Relaxed structures: In5Ga3N8

One point defect at a time was put into In5Ga3N8: Ga-on-In antisite (site 1 of 4); In vacancy (site 4 of 4); H interstitial. The perfect cell has 32 atoms. Its lattice was held, and the atoms relaxed.

A neutral Ga-on-In antisite (site 1 of 4) in In5Ga3N8 (P-4), 32-atom cell, relaxed in PBE (VASP):
{"group": "I-4", "cell": {"a": 6.89, "c": 19.319}, "sites": [["Ga", "2a", 0, 0, 0], ["Ga", "2c", 0, 0.5, 0.25], ["Ga", "2d", 0, 0.5, 0.75], ["Ga", "8g", 0.2462, 0.7526, 0.8731], ["In", "2b", 0, 0, 0.5], ["In", "4e", 0, 0, 0.2528], ["In", "4f", 0, 0.5, 0.5001], ["In", "8g", 0.246, 0.7536, 0.1269], ["N", "8g", 0.0173, 0.2487, 0.5683], ["N", "8g", 0.0176, 0.7361, 0.81], ["N", "8g", 0.0178, 0.7301, 0.313], ["N", "8g", 0.0182, 0.232, 0.0625]]}

A neutral In vacancy (site 4 of 4) in In5Ga3N8 (P-4), 32-atom cell, spin-polarized, relaxed in PBE (VASP):
{"group": "I-4", "cell": {"a": 6.89, "c": 19.319}, "sites": [["Ga", "4f", 0, 0.5, 0.5024], ["Ga", "8g", 0.2471, 0.7519, 0.6215], ["In", "2b", 0, 0, 0.5], ["In", "2c", 0, 0.5, 0.25], ["In", "2d", 0, 0.5, 0.75], ["In", "4e", 0, 0, 0.25], ["In", "8g", 0.2437, 0.7546, 0.8807], ["N", "8g", 0.0135, 0.2479, 0.3183], ["N", "8g", 0.0159, 0.7346, 0.5612], ["N", "8g", 0.02, 0.2485, 0.8182], ["N", "8g", 0.0216, 0.712, 0.0645]]}

A neutral H interstitial in In5Ga3N8 (P-4), 32-atom cell, relaxed in PBE (VASP):
33
Lattice="-4.8723 4.8723 0 -4.8723 -4.8723 0 4.8723 0 9.6593" pbc="T T T"
In -4.845 -4.803 0.013
In -2.415 -2.374 0.009
In -4.85 0.06 0.025
In -7.312 -2.364 0.058
N -3.728 -1.257 1.333
N -5.976 1.366 1.329
N -1.103 1.352 1.334
N -3.746 3.652 1.348
Ga -4.842 -2.395 2.487
In -2.407 0.031 2.474
In -7.281 0.065 2.484
Ga -4.851 2.49 2.49
N -6.038 -1.319 3.644
N -3.635 1.426 3.645
N -3.647 -3.469 3.702
N -1.18 -1.347 3.692
Ga -2.345 2.433 4.716
Ga -2.443 -2.372 4.834
In -0.015 0.047 4.836
In -4.846 0.063 4.829
N -1.388 -3.603 5.971
N -3.475 -1.143 6.001
N -1.356 1.268 6.008
N 1.531 -1.259 6.088
H -2.936 2.96 6.789
Ga -2.456 0.082 7.176
Ga 2.498 0.16 7.236
In 0.024 2.515 7.188
In -0.167 -2.398 7.258
N -3.591 1.235 8.315
N -1.283 3.83 8.344
N -1.341 -1.01 8.383
N 1.307 1.204 8.363
